Relaxed structures: Sr4Cu3Ga

In Sr4Cu3Ga, one Cu atom in 12 (site 2 of 3) was replaced by Sn or Pt. All runs used one cell of 32 atoms, in which the atoms and the lattice relaxed.

Sn substituting for Cu (site 2 of 3) in Sr4Cu3Ga (Pmm2), 1 in 12, relaxed in r2SCAN:
{"group": "Fmm2", "cell": {"a": 9.112, "b": 17.968, "c": 23.098}, "sites": [["Cu", "4a", 0, 0, 0.3419], ["Cu", "8b", 0.25, 0.25, 0.0956], ["Cu", "8c", 0, 0.2491, 0.3431], ["Cu", "8d", 0.2477, 0, 0.5961], ["Cu", "16e", 0.2495, 0.1252, 0.5483], ["Ga", "8c", 0, 0.1254, 0.2943], ["Ga", "8c", 0, 0.1293, 0.7917], ["Sn", "4a", 0, 0, 0.8599], ["Sr", "4a", 0, 0, 0.0057], ["Sr", "4a", 0, 0, 0.5029], ["Sr", "8b", 0.25, 0.25, 0.2493], ["Sr", "8c", 0, 0.1248, 0.1418], ["Sr", "8c", 0, 0.125, 0.6408], ["Sr", "8c", 0, 0.2489, 0.0037], ["Sr", "8d", 0.2497, 0, 0.7505], ["Sr", "16e", 0.2433, 0.1276, 0.3936]]}

Sn substituting for Cu (site 2 of 3) in Sr4Cu3Ga (Pmm2), 1 in 12, relaxed in PBEsol:
{"group": "Fmm2", "cell": {"a": 8.875, "b": 17.765, "c": 22.964}, "sites": [["Cu", "4a", 0, 0, 0.344], ["Cu", "8b", 0.25, 0.25, 0.0967], ["Cu", "8c", 0, 0.2494, 0.3447], ["Cu", "8d", 0.2479, 0, 0.5968], ["Cu", "16e", 0.2493, 0.1252, 0.547], ["Ga", "8c", 0, 0.1254, 0.2937], ["Ga", "8c", 0, 0.1289, 0.7913], ["Sn", "4a", 0, 0, 0.8596], ["Sr", "4a", 0, 0, 0.0054], ["Sr", "4a", 0, 0, 0.5027], ["Sr", "8b", 0.25, 0.25, 0.2489], ["Sr", "8c", 0, 0.1248, 0.6404], ["Sr", "8c", 0, 0.125, 0.141], ["Sr", "8c", 0, 0.2489, 0.004], ["Sr", "8d", 0.2482, 0, 0.2495], ["Sr", "16e", 0.2426, 0.1284, 0.3945]]}

Pt substituting for Cu (site 2 of 3) in Sr4Cu3Ga (Pmm2), 1 in 12, relaxed in r2SCAN:
{"group": "Fmm2", "cell": {"a": 9.194, "b": 17.696, "c": 22.694}, "sites": [["Cu", "4a", 0, 0, 0.3458], ["Cu", "8b", 0.25, 0.25, 0.0952], ["Cu", "8c", 0, 0.2489, 0.3466], ["Cu", "8d", 0.2499, 0, 0.0954], ["Cu", "16e", 0.2499, 0.1249, 0.0464], ["Ga", "8c", 0, 0.1244, 0.2961], ["Ga", "8c", 0, 0.1267, 0.796], ["Pt", "4a", 0, 0, 0.8503], ["Sr", "4a", 0, 0, 0.5025], ["Sr", "4a", 0, 0, 0.9996], ["Sr", "8b", 0.25, 0.25, 0.2505], ["Sr", "8c", 0, 0.1242, 0.1411], ["Sr", "8c", 0, 0.1257, 0.6407], ["Sr", "8c", 0, 0.2496, 0.5008], ["Sr", "8d", 0.2457, 0, 0.7514], ["Sr", "16e", 0.2468, 0.1224, 0.895]]}

Pt substituting for Cu (site 2 of 3) in Sr4Cu3Ga (Pmm2), 1 in 12, relaxed in PBEsol:
{"group": "Fmm2", "cell": {"a": 8.952, "b": 17.482, "c": 22.629}, "sites": [["Cu", "4a", 0, 0, 0.1526], ["Cu", "8b", 0.25, 0.25, 0.4036], ["Cu", "8c", 0, 0.2489, 0.1522], ["Cu", "8d", 0.2499, 0, 0.4036], ["Cu", "16e", 0.2498, 0.125, 0.4547], ["Ga", "8c", 0, 0.1245, 0.205], ["Ga", "8c", 0, 0.1268, 0.7049], ["Pt", "4a", 0, 0, 0.6491], ["Sr", "4a", 0, 0, 0.5], ["Sr", "4a", 0, 0, 0.9974], ["Sr", "8b", 0.25, 0.25, 0.2501], ["Sr", "8c", 0, 0.1243, 0.3593], ["Sr", "8c", 0, 0.1254, 0.8597], ["Sr", "8c", 0, 0.2496, 0.9986], ["Sr", "8d", 0.2465, 0, 0.7488], ["Sr", "16e", 0.247, 0.1225, 0.6048]]}
